Relaxed structures from a DFT study of interstitial O in BP (F-43m); neutral

They can include metastable forms, forms that only their symmetry keeps from distorting, and reference structures, such as a clean host or a free molecule. Many lattices were held, and may come from another functional.

A supercell with the defect (32 B, 1 O and 32 P atoms), relaxed in r2SCAN:
65
Lattice="0 9.0641 0 -9.0641 0 0 0 0 9.0641" pbc="T T T"
B -2.236 2.265 0.014
B -4.512 4.557 0.029
B -2.26 6.799 0.003
B -4.458 0.025 0.058
B -6.714 2.405 0.152
P -7.89 1.137 1.125
P -1.112 3.394 1.143
P -7.925 5.661 1.134
P -3.386 5.683 1.15
P -5.671 7.948 1.117
P -1.122 7.935 1.13
P -3.355 1.148 1.178
P -5.63 3.495 1.243
B -9.051 2.249 2.263
B -4.511 2.28 2.306
B -2.26 4.526 2.275
B -6.8 4.57 2.319
B -4.546 6.806 2.268
B -0.002 6.785 2.256
B -6.793 9.061 2.268
B -2.263 9.058 2.27
P -5.66 1.127 3.406
P -1.158 1.123 3.374
P -7.925 3.386 3.408
P -3.386 3.402 3.432
P -5.674 5.675 3.423
P -1.131 5.654 3.403
P -7.941 7.915 3.381
P -3.408 7.932 3.4
B -6.807 2.23 4.54
B -2.259 2.254 4.548
B -0.003 4.506 4.533
B -6.815 6.778 4.527
B -2.291 6.777 4.526
B -0.077 9.028 4.455
B -4.538 9.062 4.545
B -4.545 4.521 4.554
P -8.039 1.069 5.543
P -5.674 7.888 5.637
P -1.163 7.9 5.648
P -3.395 1.125 5.687
P -5.671 3.37 5.694
P -1.122 3.38 5.685
P -7.942 5.632 5.663
P -3.408 5.652 5.681
B -7.045 8.847 6.599
B -9.04 2.226 6.796
B -4.465 2.306 6.834
B -6.793 4.521 6.808
B -2.266 4.518 6.807
B -0.082 6.701 6.775
B -4.538 6.797 6.811
B -2.259 9.051 6.8
O -6.65 0.709 7.562
P -1.119 1.118 7.931
P -1.161 5.622 7.936
P -5.66 5.658 7.939
P -8.046 7.789 7.878
P -3.395 7.939 7.938
P -7.89 3.377 7.95
P -3.359 3.426 7.961
P -5.432 1.381 8.195
B -6.808 6.793 9.041
B -9.041 9.046 9.039
B -9.051 4.515 9.062

A supercell with the defect (108 B, 1 O and 108 P atoms), relaxed in r2SCAN:
217
Lattice="0 13.5962 0 -13.5962 0 0 0 0 13.5962" pbc="T T T"
B -4.527 0.001 0.001
B -6.766 2.287 0.02
B -4.517 4.539 0.003
B -9.037 4.572 0.029
B -11.327 6.801 0.004
B -6.784 6.814 0.006
B -2.26 6.795 -0.001
B -9.065 9.067 -0.001
B -4.529 9.068 -0.001
B -8.997 0.029 0.058
B -11.248 2.403 0.146
P -12.422 1.143 1.123
P -3.391 1.133 1.132
P -5.642 3.412 1.149
P -1.122 3.394 1.129
P -12.457 5.669 1.14
P -3.389 5.667 1.137
P -10.195 7.936 1.137
P -5.658 7.942 1.138
P -1.133 7.929 1.133
P -12.463 10.197 1.127
P -7.934 10.203 1.131
P -3.399 10.2 1.132
P -10.203 12.483 1.119
P -5.664 12.468 1.134
P -1.122 12.468 1.123
P -7.882 1.162 1.185
P -10.16 3.504 1.24
P -7.911 5.694 1.152
B -11.321 0.007 2.269
B -6.775 0.007 2.29
B -2.259 0 2.26
B -13.58 2.264 2.257
B -9.041 2.294 2.306
B -4.518 2.269 2.273
B -6.786 4.543 2.278
B -2.256 4.53 2.265
B -11.323 4.591 2.324
B -9.058 6.816 2.28
B -4.526 6.802 2.268
B 0 6.799 2.265
B -11.331 9.066 2.264
B -6.797 9.073 2.268
B -2.266 9.065 2.262
B -13.593 11.332 2.26
B -9.07 11.339 2.255
B -4.533 11.332 2.264
P -10.19 1.141 3.407
P -5.653 1.139 3.411
P -1.125 1.134 3.393
P -12.457 3.406 3.406
P -7.912 3.415 3.428
P -3.39 3.401 3.402
P -10.19 5.7 3.436
P -5.657 5.672 3.408
P -1.13 5.664 3.399
P -12.463 7.931 3.399
P -7.927 7.943 3.408
P -3.397 7.933 3.4
P -10.199 10.201 3.395
P -5.666 10.202 3.4
P -1.133 10.196 3.392
P -12.46 12.464 3.395
P -7.933 12.468 3.398
P -3.399 12.464 3.393
B -9.062 0.003 4.536
B -4.534 0 4.527
B -11.328 2.269 4.537
B -6.787 2.271 4.547
B -2.262 2.265 4.529
B -4.527 4.533 4.537
B 0 4.532 4.534
B -11.33 6.813 4.55
B -6.796 6.803 4.538
B -2.265 6.796 4.53
B -9.066 9.071 4.536
B -4.534 9.064 4.53
B -0.004 9.06 4.524
B -11.332 11.329 4.528
B -6.803 11.332 4.531
B -2.271 11.326 4.521
B 0 13.594 4.526
B -9.059 4.544 4.55
P -3.413 1.132 5.649
P -1.144 12.458 5.65
P -12.466 1.131 5.662
P -7.93 1.134 5.671
P -10.195 3.4 5.673
P -5.66 3.402 5.676
P -1.133 3.399 5.664
P -12.463 5.662 5.669
P -7.928 5.671 5.679
P -3.397 5.664 5.668
P -10.199 7.934 5.672
P -5.666 7.933 5.669
P -1.134 7.926 5.662
P -12.468 10.187 5.653
P -7.934 10.202 5.668
P -3.404 10.195 5.661
P -10.2 12.461 5.663
P -5.671 12.464 5.662
B -6.8 0 6.801
B -9.066 2.262 6.804
B -4.532 2.265 6.801
B -0.007 2.26 6.793
B -11.332 4.527 6.804
B -6.798 4.532 6.808
B -2.266 4.528 6.799
B -9.066 6.798 6.808
B -4.534 6.796 6.799
B -0.003 6.79 6.796
B -11.336 9.054 6.789
B -6.804 9.064 6.799
B -2.273 9.056 6.791
B -9.07 11.332 6.801
B -4.544 11.325 6.791
B -0.014 11.313 6.774
B -11.338 13.589 6.792
B -2.301 13.589 6.763
P -10.204 1.124 7.931
P -5.668 1.133 7.935
P -1.189 1.123 7.877
P -12.463 3.388 7.937
P -7.934 3.394 7.94
P -3.4 3.399 7.934
P -10.198 5.656 7.941
P -5.667 5.665 7.937
P -1.133 5.657 7.933
P -12.467 7.918 7.926
P -7.935 7.932 7.936
P -3.403 7.925 7.93
P -10.209 10.178 7.914
P -5.674 10.195 7.93
P -1.144 10.185 7.921
P -12.489 12.442 7.898
P -7.936 12.468 7.938
P -3.417 12.456 7.918
B -11.355 11.29 9.024
B -2.295 11.31 9.047
B -0.103 13.559 8.959
B -9.077 0.002 9.074
B -11.345 2.229 9.07
B -6.8 2.265 9.073
B -2.27 2.26 9.058
B -13.593 4.524 9.068
B -9.071 4.515 9.079
B -4.531 4.531 9.066
B -11.331 6.791 9.066
B -6.803 6.797 9.067
B -2.269 6.788 9.061
B -0.012 9.043 9.051
B -9.07 9.065 9.065
B -4.543 9.056 9.06
B -6.803 11.332 9.067
B -4.536 13.593 9.062
P -12.599 1.063 10.052
P -10.218 12.405 10.141
P -7.93 1.137 10.222
P -3.402 1.129 10.194
P -10.198 3.373 10.23
P -5.661 3.403 10.203
P -1.125 3.387 10.201
P -12.459 5.656 10.202
P -7.931 5.664 10.204
P -3.397 5.66 10.2
P -10.199 7.927 10.198
P -5.67 7.927 10.199
P -1.141 7.916 10.195
P -12.484 10.168 10.181
P -7.935 10.2 10.201
P -3.415 10.182 10.192
P -1.173 12.435 10.17
P -5.667 12.462 10.199
B -11.578 13.386 11.106
B -6.791 0.004 11.336
B -13.582 2.229 11.315
B -4.527 2.267 11.332
B -11.32 4.529 11.342
B -2.259 4.526 11.33
B -6.763 4.568 11.338
B -13.595 6.791 11.33
B -9.062 6.8 11.334
B -4.527 6.8 11.331
B -2.291 9.037 11.325
B -11.336 9.058 11.325
B -6.799 9.066 11.331
B -0.079 11.249 11.3
B -9.077 11.335 11.33
B -4.535 11.327 11.328
B -2.271 13.587 11.321
B -8.963 2.343 11.381
O -11.118 0.817 11.924
P -12.564 12.345 12.413
P -5.658 1.138 12.47
P -1.128 1.12 12.452
P -12.424 3.38 12.475
P -3.391 3.397 12.465
P -7.862 3.468 12.494
P -10.189 5.67 12.473
P -5.644 5.683 12.47
P -1.125 5.656 12.465
P -12.465 7.926 12.463
P -7.929 7.934 12.466
P -3.405 7.921 12.463
P -10.202 10.193 12.458
P -5.668 10.199 12.464
P -1.175 10.156 12.453
P -7.934 12.48 12.464
P -3.401 12.459 12.46
P -9.952 1.399 12.723
B -2.255 2.26 13.591
B -13.579 4.52 13.593
B -0.005 9.06 13.59
B -11.34 11.329 13.571
B -6.802 11.337 13.594
B -2.266 11.328 13.59
B -13.575 13.588 13.565

A supercell with the defect (32 B, 1 O and 32 P atoms), relaxed in HSE06 with r2SCAN's correction to the forces for the k-mesh:
65
Lattice="0 9.0329 0 -9.0329 0 0 0 0 9.0329" pbc="T T T"
B -2.227 2.267 0.004
B -4.498 4.551 0.017
B -4.43 0.039 0.057
B -6.693 2.408 0.139
P -7.866 1.14 1.111
P -1.11 3.391 1.132
P -7.899 5.651 1.122
P -3.377 5.671 1.138
P -5.652 7.931 1.103
P -1.12 7.915 1.12
P -3.338 1.153 1.175
P -5.612 3.491 1.232
B -6.768 0.008 2.25
B -9.018 2.25 2.245
B -4.53 6.794 2.248
B -0.001 6.773 2.239
B -2.249 0.003 2.258
B -4.493 2.283 2.289
B -2.251 4.522 2.257
B -6.777 4.566 2.3
P -5.641 1.131 3.387
P -1.15 1.127 3.361
P -7.9 3.382 3.387
P -3.374 3.399 3.414
P -1.129 5.643 3.384
P -5.655 5.664 3.403
P -7.913 7.897 3.363
P -3.398 7.911 3.381
B -0.068 9.008 4.438
B -4.522 0.007 4.519
B -6.781 2.237 4.513
B -2.249 2.255 4.524
B -4.528 4.518 4.527
B -0.003 4.5 4.507
B -6.791 6.765 4.5
B -2.282 6.764 4.499
P -8.002 1.078 5.527
P -7.918 5.62 5.635
P -5.656 7.866 5.609
P -1.161 7.88 5.622
P -3.387 1.127 5.658
P -5.655 3.37 5.663
P -1.119 3.375 5.659
P -3.398 5.641 5.655
B -7.018 8.822 6.573
B -0.09 6.681 6.739
B -9.005 2.231 6.767
B -4.458 2.304 6.795
B -6.77 4.518 6.773
B -2.262 4.508 6.774
B -4.52 6.786 6.778
B -2.25 9.031 6.766
O -6.617 0.648 7.588
P -8.031 7.763 7.838
P -1.117 1.122 7.897
P -7.864 3.375 7.916
P -3.356 3.416 7.927
P -5.643 5.648 7.904
P -1.164 5.606 7.904
P -3.383 7.921 7.905
P -5.413 1.383 8.165
B -9.019 4.51 9.022
B -6.786 6.783 8.997
B -2.251 6.785 9.027
B -9.011 9.023 8.997

A supercell with the defect (32 B, 1 O and 32 P atoms), relaxed in PBEsol with r2SCAN's correction to the forces for the k-mesh:
65
Lattice="0 9.0421 0 -9.0421 0 0 0 0 9.0421" pbc="T T T"
B -4.456 0.021 0.043
B -2.228 2.266 0.004
B -4.498 4.554 0.021
B -6.7 2.409 0.15
P -7.872 1.14 1.117
P -1.11 3.391 1.135
P -7.907 5.65 1.126
P -3.377 5.675 1.143
P -5.66 7.929 1.112
P -1.119 7.923 1.12
P -3.356 1.152 1.162
P -5.615 3.497 1.24
B -2.262 0.001 2.25
B -9.027 2.251 2.249
B -0.001 6.776 2.242
B -6.775 0.003 2.257
B -4.5 2.282 2.291
B -2.252 4.522 2.261
B -6.785 4.571 2.31
B -4.533 6.796 2.256
P -5.647 1.129 3.393
P -1.163 1.129 3.353
P -7.907 3.382 3.396
P -3.379 3.399 3.418
P -1.129 5.645 3.389
P -5.661 5.67 3.414
P -7.923 7.901 3.368
P -3.401 7.918 3.386
B -0.086 9.009 4.426
B -4.522 0.007 4.526
B -6.789 2.231 4.523
B -2.251 2.258 4.528
B -4.535 4.515 4.535
B 0 4.504 4.515
B -6.797 6.776 4.515
B -2.284 6.767 4.506
P -8.032 1.071 5.513
P -7.921 5.625 5.646
P -5.655 7.882 5.624
P -1.161 7.885 5.629
P -3.384 1.127 5.666
P -5.659 3.364 5.676
P -1.119 3.378 5.666
P -3.401 5.642 5.661
B -7.028 8.841 6.574
B -0.076 6.696 6.75
B -9.016 2.229 6.77
B -4.445 2.31 6.806
B -6.774 4.517 6.785
B -2.257 4.518 6.781
B -4.523 6.787 6.787
B -2.251 9.037 6.775
O -6.673 0.784 7.5
P -1.116 1.12 7.906
P -7.873 3.371 7.926
P -3.349 3.425 7.938
P -5.646 5.648 7.915
P -1.157 5.616 7.913
P -8.02 7.779 7.861
P -3.386 7.921 7.912
P -5.415 1.389 8.172
B -9.027 4.511 9.03
B -6.788 6.782 9.015
B -2.25 6.791 9.037
B -9.014 9.034 9.01
